Relaxed structures: Y2C

One point defect at a time was put into Y2C: C vacancy; Y vacancy; O interstitial. The perfect cell has 36 atoms. Its lattice was held, and the atoms relaxed.

A neutral C vacancy in Y2C (R-3m), 36-atom cell, relaxed in r2SCAN:
{"group": "C2/m", "cell": {"a": 16.104, "b": 10.855, "c": 12.434, "beta": 129.89}, "sites": [["C", "2d", 0, 0.5, 0.5], ["C", "4g", 0, 0.33, 0], ["C", "4h", 0, 0.1666, 0.5], ["C", "4i", 0.2492, 0.5, 0.2478], ["C", "8j", 0.2472, 0.1647, 0.248], ["Y", "4i", 0.0642, 0, 0.6763], ["Y", "4i", 0.066, 0.5, 0.1759], ["Y", "4i", 0.1851, 0.5, 0.573], ["Y", "4i", 0.1943, 0, 0.0813], ["Y", "8j", 0.064, 0.333, 0.6741], ["Y", "8j", 0.0688, 0.1748, 0.1828], ["Y", "8j", 0.1845, 0.1654, 0.5747], ["Y", "8j", 0.1849, 0.3329, 0.0733]]}

A neutral C vacancy in Y2C (R-3m), 36-atom cell, relaxed in PBEsol:
{"group": "C2/m", "cell": {"a": 15.938, "b": 10.687, "c": 12.341, "beta": 130.18}, "sites": [["C", "2c", 0, 0, 0.5], ["C", "4g", 0, 0.3299, 0], ["C", "4h", 0, 0.3333, 0.5], ["C", "4i", 0.0013, 0.5, 0.7519], ["C", "8j", 0.0007, 0.1647, 0.2478], ["Y", "4i", 0.1098, 0.5, 0.1758], ["Y", "4i", 0.1115, 0.5, 0.6757], ["Y", "4i", 0.1119, 0, 0.4272], ["Y", "4i", 0.1122, 0, 0.9189], ["Y", "8j", 0.1098, 0.3345, 0.425], ["Y", "8j", 0.11, 0.1671, 0.6744], ["Y", "8j", 0.1115, 0.3334, 0.9265], ["Y", "8j", 0.1133, 0.1744, 0.1818]]}

A neutral Y vacancy in Y2C (R-3m), 36-atom cell, relaxed in r2SCAN:
35
Lattice="-5.4275 5.2226 -6.1284 5.4275 5.2226 -6.1284 5.4275 -7.3117 -6.1284" pbc="T T T"
Y 3.694 -0.055 -13.644
Y 7.161 -0.055 -13.644
Y 5.427 3.104 -13.569
Y 1.757 3.103 -13.546
C 2.005 0.925 -12.422
C 0 -2.044 -12.215
C 5.427 1.049 -12.239
C 3.589 4.17 -12.235
C 1.83 7.363 -12.239
Y 1.734 5.192 -10.952
Y 1.814 -0.967 -10.918
Y 5.427 -1.05 -10.871
Y 9.041 -0.967 -10.918
Y 3.555 2.052 -10.946
Y 7.3 2.052 -10.946
Y 0 8.389 -10.899
Y 5.427 1.164 -7.548
Y 5.427 -5.14 -7.382
Y 3.67 -2.12 -7.417
Y -1.846 1.021 -7.426
Y 1.846 1.021 -7.426
Y 0 4.138 -7.419
Y -3.605 4.23 -7.426
Y 3.605 4.23 -7.426
C 3.422 -4.298 -6.293
C 5.427 -0.797 -6.329
C 1.838 -1.053 -6.107
C 0 2.032 -6.135
C 3.597 2.14 -6.111
C -1.769 5.175 -6.097
C 1.769 5.175 -6.097
Y 3.694 -0.03 -4.824
Y 0 -0.038 -4.75
Y -1.808 3.124 -4.74
Y 1.808 3.124 -4.74

A neutral Y vacancy in Y2C (R-3m), 36-atom cell, relaxed in PBEsol:
35
Lattice="-5.3437 5.142 -6.0883 5.3437 5.142 -6.0883 5.3437 -7.1988 -6.0883" pbc="T T T"
Y 3.647 -0.063 -13.551
Y 7.04 -0.063 -13.551
Y 1.738 3.06 -13.463
Y 5.344 3.066 -13.475
C 1.968 0.918 -12.342
C 5.344 1.035 -12.156
C 3.532 4.102 -12.159
C 1.797 7.239 -12.158
C 0 -2.008 -12.143
Y 1.795 -0.964 -10.853
Y 8.893 -0.964 -10.853
Y 3.505 2.021 -10.874
Y 7.182 2.021 -10.874
Y 1.71 5.122 -10.882
Y 5.344 -1.043 -10.797
Y 0 8.262 -10.825
Y 5.344 1.159 -7.491
Y 3.605 -2.082 -7.374
Y -1.812 1.011 -7.375
Y 1.812 1.011 -7.375
Y 0 4.069 -7.373
Y -3.548 4.159 -7.379
Y 3.548 4.159 -7.379
Y 5.344 -5.072 -7.343
C 3.376 -4.224 -6.253
C 5.344 -0.797 -6.288
C 1.812 -1.04 -6.071
C 0 2.009 -6.08
C 3.547 2.097 -6.069
C -1.749 5.104 -6.056
C 1.749 5.104 -6.056
Y 3.634 -0.02 -4.794
Y 0 -0.03 -4.719
Y -1.775 3.074 -4.704
Y 1.775 3.074 -4.704

A neutral O interstitial in Y2C (R-3m), 36-atom cell, relaxed in r2SCAN:
{"group": "C2/m", "cell": {"a": 16.104, "b": 10.855, "c": 12.434, "beta": 129.89}, "sites": [["C", "4i", 0.1249, 0, 0.3741], ["C", "4i", 0.1252, 0.5, 0.871], ["C", "8j", 0.1238, 0.3343, 0.3783], ["C", "8j", 0.1251, 0.1667, 0.8737], ["O", "2d", 0, 0.5, 0.5], ["Y", "4i", 0.0581, 0.5, 0.2023], ["Y", "4i", 0.0592, 0, 0.6981], ["Y", "4i", 0.1819, 0.5, 0.5508], ["Y", "4i", 0.1869, 0, 0.0461], ["Y", "8j", 0.0589, 0.339, 0.6907], ["Y", "8j", 0.0602, 0.1677, 0.2029], ["Y", "8j", 0.1897, 0.3328, 0.0475], ["Y", "8j", 0.1929, 0.1636, 0.5507]]}

A neutral O interstitial in Y2C (R-3m), 36-atom cell, relaxed in PBEsol:
{"group": "C2/m", "cell": {"a": 15.938, "b": 10.687, "c": 12.341, "beta": 130.18}, "sites": [["C", "4i", 0.2455, 0, 0.371], ["C", "4i", 0.2488, 0, 0.8735], ["C", "8j", 0.2454, 0.1659, 0.1216], ["C", "8j", 0.2481, 0.3334, 0.3734], ["O", "2a", 0, 0, 0], ["Y", "4i", 0.131, 0, 0.9488], ["Y", "4i", 0.139, 0.5, 0.1983], ["Y", "4i", 0.141, 0, 0.4542], ["Y", "4i", 0.145, 0.5, 0.7031], ["Y", "8j", 0.1313, 0.1607, 0.1901], ["Y", "8j", 0.1423, 0.3364, 0.9494], ["Y", "8j", 0.1426, 0.3329, 0.4533], ["Y", "8j", 0.1432, 0.1681, 0.7032]]}
